Tetragonal CoPd5Tl2B2 from first principles

The starting structure is that of Mg2Ir5CoB2 (P4/mbm), with Mg replaced by Tl, and Ir replaced by Pd.

VASP relaxed the atoms and the lattice in PBE, with PBE PAW potentials (B, Co, Pd, Tl_d), a 520 eV cutoff, Gaussian smearing of 0.1 eV and 3×3×9 k-points along the computed cell's own vectors. The spins are collinear and spin–orbit coupling is left out, so no moment has an orbital part. An atom's moment is the part within a sphere round it, so the atoms' moments needn't add up to the cell's. In a test, such moments on V to Ni lay typically 0.2 to 0.4 μB from measured ordered moments. In a test, a search of spin orders like the one below ended with antiparallel spins for three in four known antiferromagnets, and with parallel ones for seven in eight ferromagnets.

Computing times, on virtual CPUs of a shared Intel Xeon server
Method | k-points | Work | Runs | Total CPU time
PBE (VASP) | 3×3×9 | 1 cell of 20 atoms, relaxed | 6 | 3.7 h
A total includes any relaxation, mostly from another method's geometry, and further runs for band edges, spin states, other properties or references, whose cells and meshes can differ.

A machine-learned potential finds that the relaxed structure, once disturbed, distorts and gains about 108 meV per atom or more. The PBE formation energy is against the pure elements, each relaxed by the same method, and has no fitted corrections. In a test on known compounds, such values lay typically 0.05 eV per atom from measured enthalpies, and over 0.18 in one case of ten.

The crystal is tetragonal (P4/mbm). Its 20-atom cell in fractional coordinates:
a, b, c = 10.044, 10.044, 2.984 Å; α, β, γ = 90°, 90°, 90°
B 0.6218 0.1218 0
B 0.3782 0.8782 0
B 0.1218 0.3782 0
B 0.8782 0.6218 0
Co 0.5 0.5 0
Co 0 0 0
Pd 0.5 0 0.5
Pd 0 0.5 0.5
Pd 0.7283 0.5553 0.5
Pd 0.2717 0.4447 0.5
Pd 0.2283 0.9447 0.5
Pd 0.7717 0.0553 0.5
Pd 0.4447 0.7283 0.5
Pd 0.5553 0.2717 0.5
Pd 0.0553 0.2283 0.5
Pd 0.9447 0.7717 0.5
Tl 0.8122 0.3122 0
Tl 0.1878 0.6878 0
Tl 0.3122 0.1878 0
Tl 0.6878 0.8122 0

Spin moments in μB, in the same order of atoms:
PBE: 0.00 0.00 0.00 0.00 1.92 −1.92 0.00 0.00 0.01 0.01 −0.01 −0.01 0.01 0.01 −0.01 −0.01 0.00 0.00 0.00 0.00

Net spin moment of the 20-atom cell: PBE gives 0.00 μB
Formation energy: PBE gives 0.127 eV/atom
Volume: PBE gives 15.05 Å³ per atom

In PBE the state given has antiparallel spins that cancel, and no gap or one of under 0.1 eV. Its spins started with sizes of 2.5 μB on Co. The crystal was first relaxed from a start with parallel spins, and one other pattern of signs was then tried at that geometry. That lay 2 meV per atom of Co below the first state, so it was relaxed in its turn and is the one given. The first had parallel spins, with a net moment of 4.14 μB for this cell. So small a difference leaves the true order open. The relaxation kept the symmetry of the atoms and their starting spins. Any distortions of under 0.02 Å were then averaged out.

As the formation energy is positive, the crystal is unstable against its elements in this method.